CoAgCu2 (C2/m)

The starting structure is that of PtCu (R-3m), with Pt replaced by equal parts of Co and Ag in one ordered arrangement.

PBE: plane-wave DFT (GPAW), gave the structure
MACE-MPA-0: machine-learned potential, relaxed for itself

Computing times, on virtual CPUs of a shared server
Method | k-points | Work | Runs | Total CPU time
PBE (GPAW) | 14×14×8 | 5 cells of 4 atoms, relaxed | 23 | 14 h
MACE-MPA-0 | n/a | 5 cells of 4 atoms, relaxed, some with phonons and elastic constants | 50 | 0.4 min
This crystal was computed as one of a series. A total includes any relaxation, mostly from another method's geometry, and further runs for band edges, spin states, other properties or references, whose cells and meshes can differ.

The Fermi velocity is from interpolated bands, which at times puts it 10 to 20% too low. The density of states is a broadened average over interpolated bands, and can be 20% or more from the value at the Fermi level itself. Bulk CoAgCu2 was computed with parallel spins. At its relaxed geometry under PBE, one antiparallel start ends about 175 meV per magnetic atom higher, and no other order was tried.

data_CoAgCu2
_symmetry_space_group_name_H-M 'C2/m'
_symmetry_Int_Tables_number 12
_cell_length_a 8.665
_cell_length_b 2.626
_cell_length_c 4.742
_cell_angle_alpha 90
_cell_angle_beta 99.17
_cell_angle_gamma 90
loop_
_atom_site_label
_atom_site_fract_x
_atom_site_fract_y
_atom_site_fract_z
Co1 0 0.5 0
Cu1 0.2442 0 0.2294
Ag1 0 0 0.5

At 0 K, MACE-MPA-0 finds it unstable, with imaginary vibration in a supercell of 32 atoms (down to 55i cm⁻¹). In PBE it is unstable against its elements.

Property | PBE | MACE-MPA-0
Formation energy (eV/atom) | 0.251 | 0.254
Spin moment per atom (μB) | 0.40 | n/a
Volume per atom (Å³) | 13.32 | 13.37
Bulk modulus (GPa) | n/a | 129
Density of states at E_F (states/eV per atom) | 0.86 | n/a
Mean Fermi velocity (10⁵ m/s) | 3.0 | n/a

It has no band gap in PBE, and the states at the Fermi level are mainly Co d.